Crystal record: AgCu2Sn (P3m1)

This crystal was derived from AgCu2In (P3m1; itself made from Ag by substitution) by replacing In by Sn.

The geometry is from PBEsol (VASP, 500 eV cutoff) under symmetry constraints. Values from the machine-learned potential MACE-MPA-0 follow a separate relaxation.

Computing times, on virtual CPUs of a shared server
Method | k-points | One run
PBEsol (VASP) | 15×15×5 | 98 s on 1 CPU
MACE-MPA-0 | n/a | under 1 s on 1 CPU
One run is the wall time to compute the 4-atom cell from scratch, at fixed geometry with those k-points, plus any analysis of its bands, orbitals and charges, which differs between methods.

A machine-learned potential finds that this structure, once disturbed, distorts and gains at least 144 meV per atom. The density of states is a broadened average over interpolated bands, and can be 20% or more from the value at the Fermi level itself. In a related crystal, the density of states at E_F still moved on a denser k-mesh. The Fermi velocity is from interpolated bands, which at times puts it 10 to 20% too low.

The crystal is trigonal (P3m1). Its primitive cell in fractional coordinates:
a, b, c = 2.985, 2.985, 8.455 Å; α, β, γ = 90°, 90°, 120°
Cu 0 0 0.9835
Cu 0.6667 0.3333 0.7751
Ag 0.3333 0.6667 0.2227
Sn 0 0 0.5187

Property | PBEsol | MACE-MPA-0
Formation energy (eV/atom) | 0.220 | 0.223
Volume per atom (Å³) | 16.31 | 17.50
Bulk modulus (GPa) | n/a | 70
Density of states at E_F (states/eV per atom) | 0.33 | n/a
Mean Fermi velocity (10⁵ m/s) | 9.7 | n/a

It has no band gap in PBEsol.

At 0 K, MACE-MPA-0 finds it unstable, with imaginary vibration in a supercell of 64 atoms (down to 55i cm⁻¹). In PBEsol it is unstable against its elements.